Relaxed structures: TiCrC2

Biaxial strain was applied to TiCrC2 in the (11-20) plane. Positive strain is tensile. Indices refer to the conventional cell of the ordered crystal (R-3m). On the cubic axes of the simpler crystal in which Ti and Cr aren't told apart, (11-20) is of the type {110}. The atoms and the rest of the lattice relaxed, so that the only stress is the imposed one.

TiCrC2 (R-3m), -1.5% biaxial strain in the (11-20) plane, relaxed in PBEsol (VASP):
{"group": "C2/m", "cell": {"a": 4.999, "b": 2.958, "c": 5.021, "beta": 109.38}, "sites": [["C", "4i", 0.2459, 0.5, 0.2365], ["Cr", "2a", 0, 0, 0], ["Ti", "2d", 0, 0.5, 0.5]]}

TiCrC2 (R-3m), -0.75% biaxial strain in the (11-20) plane, relaxed in PBEsol (VASP):
{"group": "C2/m", "cell": {"a": 5.037, "b": 2.944, "c": 5.06, "beta": 109.38}, "sites": [["C", "4i", 0.2457, 0.5, 0.2366], ["Cr", "2a", 0, 0, 0], ["Ti", "2d", 0, 0.5, 0.5]]}

TiCrC2 (R-3m), +0.75% biaxial strain in the (11-20) plane, relaxed in PBEsol (VASP):
{"group": "C2/m", "cell": {"a": 5.113, "b": 2.917, "c": 5.136, "beta": 109.38}, "sites": [["C", "4i", 0.2453, 0.5, 0.2366], ["Cr", "2a", 0, 0, 0], ["Ti", "2d", 0, 0.5, 0.5]]}

TiCrC2 (R-3m), +1.5% biaxial strain in the (11-20) plane, relaxed in PBEsol (VASP):
{"group": "C2/m", "cell": {"a": 5.151, "b": 2.904, "c": 5.174, "beta": 109.38}, "sites": [["C", "4i", 0.245, 0.5, 0.2366], ["Cr", "2a", 0, 0, 0], ["Ti", "2d", 0, 0.5, 0.5]]}

TiCrC2 (R-3m), +1.5% biaxial strain in the (11-20) plane, other dimensions held, relaxed in PBEsol (VASP):
{"group": "C2/m", "cell": {"a": 5.151, "b": 2.93, "c": 5.174, "beta": 109.38}, "sites": [["C", "4i", 0.2452, 0.5, 0.2366], ["Cr", "2a", 0, 0, 0], ["Ti", "2d", 0, 0.5, 0.5]]}
